Relaxed structures: Ba4AlSn3

Biaxial strain was applied to Ba4AlSn3 in the (001) plane. Positive strain is tensile. Indices refer to the conventional cell of the ordered crystal (Pmm2). The atoms and the rest of the lattice relaxed, so that the only stress is the imposed one.

Ba4AlSn3 (Pmm2), relaxed in RPBE (SIESTA):
{"group": "Pmm2", "cell": {"a": 4.751, "b": 5.347, "c": 12.984}, "sites": [["Al", "1a", 0, 0, 0.0648], ["Ba", "1a", 0, 0, 0.3614], ["Ba", "1b", 0, 0.5, 0.8651], ["Ba", "1c", 0.5, 0, 0.638], ["Ba", "1d", 0.5, 0.5, 0.1366], ["Sn", "1b", 0, 0.5, 0.5733], ["Sn", "1c", 0.5, 0, 0.9332], ["Sn", "1d", 0.5, 0.5, 0.4275]]}

Ba4AlSn3 (Pmm2), +1.2% biaxial strain in the (001) plane, relaxed in PBE (VASP):
{"group": "Pmm2", "cell": {"a": 4.751, "b": 5.353, "c": 12.705}, "sites": [["Al", "1a", 0, 0, 0.064], ["Ba", "1a", 0, 0, 0.3637], ["Ba", "1b", 0, 0.5, 0.8646], ["Ba", "1c", 0.5, 0, 0.6367], ["Ba", "1d", 0.5, 0.5, 0.1368], ["Sn", "1b", 0, 0.5, 0.5728], ["Sn", "1c", 0.5, 0, 0.9332], ["Sn", "1d", 0.5, 0.5, 0.4283]]}

Ba4AlSn3 (Pmm2), +1.2% biaxial strain in the (001) plane, relaxed in RPBE (SIESTA):
{"group": "Pmm2", "cell": {"a": 4.808, "b": 5.411, "c": 12.878}, "sites": [["Al", "1a", 0, 0, 0.0653], ["Ba", "1a", 0, 0, 0.362], ["Ba", "1b", 0, 0.5, 0.8658], ["Ba", "1c", 0.5, 0, 0.6373], ["Ba", "1d", 0.5, 0.5, 0.1361], ["Sn", "1b", 0, 0.5, 0.5735], ["Sn", "1c", 0.5, 0, 0.9326], ["Sn", "1d", 0.5, 0.5, 0.4273]]}

Ba4AlSn3 (Pmm2), +2.4% biaxial strain in the (001) plane, relaxed in PBE (VASP):
{"group": "Pmm2", "cell": {"a": 4.807, "b": 5.416, "c": 12.605}, "sites": [["Al", "1a", 0, 0, 0.0643], ["Ba", "1a", 0, 0, 0.3641], ["Ba", "1b", 0, 0.5, 0.8654], ["Ba", "1c", 0.5, 0, 0.6361], ["Ba", "1d", 0.5, 0.5, 0.1362], ["Sn", "1b", 0, 0.5, 0.573], ["Sn", "1c", 0.5, 0, 0.9329], ["Sn", "1d", 0.5, 0.5, 0.428]]}

Ba4AlSn3 (Pmm2), +2.4% biaxial strain in the (001) plane, relaxed in RPBE (SIESTA):
{"group": "Pmm2", "cell": {"a": 4.865, "b": 5.475, "c": 12.783}, "sites": [["Al", "1a", 0, 0, 0.0656], ["Ba", "1a", 0, 0, 0.3624], ["Ba", "1b", 0, 0.5, 0.8663], ["Ba", "1c", 0.5, 0, 0.6369], ["Ba", "1d", 0.5, 0.5, 0.1356], ["Sn", "1b", 0, 0.5, 0.5738], ["Sn", "1c", 0.5, 0, 0.9323], ["Sn", "1d", 0.5, 0.5, 0.4271]]}

Ba4AlSn3 (Pmm2), +3.6% biaxial strain in the (001) plane, relaxed in PBE (VASP):
{"group": "Pmm2", "cell": {"a": 4.864, "b": 5.48, "c": 12.508}, "sites": [["Al", "1a", 0, 0, 0.0643], ["Ba", "1a", 0, 0, 0.3643], ["Ba", "1b", 0, 0.5, 0.8661], ["Ba", "1c", 0.5, 0, 0.6357], ["Ba", "1d", 0.5, 0.5, 0.1356], ["Sn", "1b", 0, 0.5, 0.5733], ["Sn", "1c", 0.5, 0, 0.9328], ["Sn", "1d", 0.5, 0.5, 0.4278]]}

Ba4AlSn3 (Pmm2), +3.6% biaxial strain in the (001) plane, relaxed in RPBE (SIESTA):
{"group": "Pmm2", "cell": {"a": 4.922, "b": 5.54, "c": 12.692}, "sites": [["Al", "1a", 0, 0, 0.0658], ["Ba", "1a", 0, 0, 0.3626], ["Ba", "1b", 0, 0.5, 0.8668], ["Ba", "1c", 0.5, 0, 0.6365], ["Ba", "1d", 0.5, 0.5, 0.1352], ["Sn", "1b", 0, 0.5, 0.5741], ["Sn", "1c", 0.5, 0, 0.9321], ["Sn", "1d", 0.5, 0.5, 0.4269]]}

Ba4AlSn3 (Pmm2), +3.6% biaxial strain in the (001) plane, other dimensions held, relaxed in PBE (VASP):
{"group": "Pmm2", "cell": {"a": 4.864, "b": 5.48, "c": 12.814}, "sites": [["Al", "1a", 0, 0, 0.0635], ["Ba", "1a", 0, 0, 0.3655], ["Ba", "1b", 0, 0.5, 0.8658], ["Ba", "1c", 0.5, 0, 0.6352], ["Ba", "1d", 0.5, 0.5, 0.1354], ["Sn", "1b", 0, 0.5, 0.5723], ["Sn", "1c", 0.5, 0, 0.9334], ["Sn", "1d", 0.5, 0.5, 0.4289]]}

Ba4AlSn3 (Pmm2), +3.6% biaxial strain in the (001) plane, other dimensions held, relaxed in RPBE (SIESTA):
{"group": "Pmm2", "cell": {"a": 4.922, "b": 5.54, "c": 12.983}, "sites": [["Al", "1a", 0, 0, 0.0651], ["Ba", "1a", 0, 0, 0.3635], ["Ba", "1b", 0, 0.5, 0.8671], ["Ba", "1c", 0.5, 0, 0.636], ["Ba", "1d", 0.5, 0.5, 0.1348], ["Sn", "1b", 0, 0.5, 0.5731], ["Sn", "1c", 0.5, 0, 0.9327], ["Sn", "1d", 0.5, 0.5, 0.4277]]}
